Relaxed structures: SnC

In SnC, every Sn atom was replaced by Ti or Zr. Each began in the structure of SnC, and the atoms and the lattice relaxed within its symmetry.

ZrC (P63mc), unstable to distortion according to a learned potential, relaxed in r2SCAN (VASP):
{"group": "P6_3mc", "cell": {"a": 3.847, "c": 9.568}, "sites": [["C", "2a", 0, 0, 0.4589], ["C", "2b", "1/3", "2/3", 0.2271], ["Zr", "2a", 0, 0, 0.2243], ["Zr", "2b", "1/3", "2/3", 0.4657]]}

ZrC (P63mc), unstable to distortion according to a learned potential, relaxed in PBE (VASP):
{"group": "P6_3mc", "cell": {"a": 3.852, "c": 9.552}, "sites": [["C", "2a", 0, 0, 0.4589], ["C", "2b", "1/3", "2/3", 0.2264], ["Zr", "2a", 0, 0, 0.2244], ["Zr", "2b", "1/3", "2/3", 0.4663]]}

ZrC (P63mc), held on the lattice of SnC, relaxed in r2SCAN (VASP):
{"group": "P6_3mc", "cell": {"a": 3.569, "c": 11.669}, "sites": [["C", "2a", 0, 0, 0.4976], ["C", "2b", "1/3", "2/3", 0.251], ["Zr", "2a", 0, 0, 0.1887], ["Zr", "2b", "1/3", "2/3", 0.4387]]}

ZrC (P63mc), held on the lattice of SnC, relaxed in PBE (VASP):
{"group": "P6_3mc", "cell": {"a": 3.594, "c": 11.751}, "sites": [["C", "2a", 0, 0, 0.4974], ["C", "2b", "1/3", "2/3", 0.2512], ["Zr", "2a", 0, 0, 0.1886], ["Zr", "2b", "1/3", "2/3", 0.4388]]}
